Au4In3SbO8 (R-3m)

Au4In3SbO8 was derived from AuBiO2 (C2/m) by replacing Bi by In, then replacing 25% of the In by Sb in an ordered pattern.

How was it computed?
r2SCAN: meta-GGA DFT (VASP), gave the structure
HSE06: hybrid DFT (VASP), at the r2SCAN geometry
PBEsol: plane-wave DFT (VASP), relaxed for itself

Computing times, on virtual CPUs of a shared Intel Xeon server
Method | k-points | One run
r2SCAN (VASP) | 5×5×5 | 3.4 min on 4 CPUs
PBEsol (VASP) | 5×5×5 | 3.4 min on 2 CPUs
r2SCAN-L (VASP) | 5×5×5 | 3.5 min on 2 CPUs
HSE06 (VASP) | 3×3×3 | 15 min on 16 CPUs
One run is the wall time to compute the 16-atom cell from scratch, at fixed geometry with those k-points, plus any analysis of its bands, orbitals and charges, which differs between methods.

Spin-orbit coupling is left out of the properties listed below, though the crystal holds Sb.

Where are the atoms?
The crystal is trigonal (R-3m). Its primitive cell in fractional coordinates:
a, b, c = 6.766, 6.766, 7.323 Å; α, β, γ = 117.51°, 117.51°, 60°
O 0.602 0.1145 0.331
O 0.6106 0.6106 0.3318
O 0.1145 0.1145 0.331
O 0.1145 0.602 0.331
O 0.8855 0.8855 0.669
O 0.8855 0.398 0.669
O 0.398 0.8855 0.669
O 0.3894 0.3894 0.6682
Au 0 0 0
Au 0 0.5 0
Au 0.5 0 0
Au 0.5 0.5 0
Sb 0 0 0.5
In 0 0.5 0.5
In 0.5 0 0.5
In 0.5 0.5 0.5

What is known of its stability?
At 0 K, the machine-learned potential SevenNet-0 finds it unstable, with imaginary vibration at the zone centre (down to 44i cm⁻¹). Its r2SCAN energy of mixing from AuInO2 and AuSbO2 in the R-3m structure is −17 meV/atom.

What does the calculation predict?
Method | Band gap (eV) | Formation energy (eV/atom) | Volume per atom (Å³) | Harmonic-mean electron mass (m_e)
r2SCAN | 1.64 | −1.070 | 15.35 | 1.058
HSE06 | 2.30 | n/a | n/a | n/a
PBEsol | 1.33 | −0.954 | 15.18 | 0.629

In r2SCAN the gap is indirect; the valence edge is mainly O p and Sb s.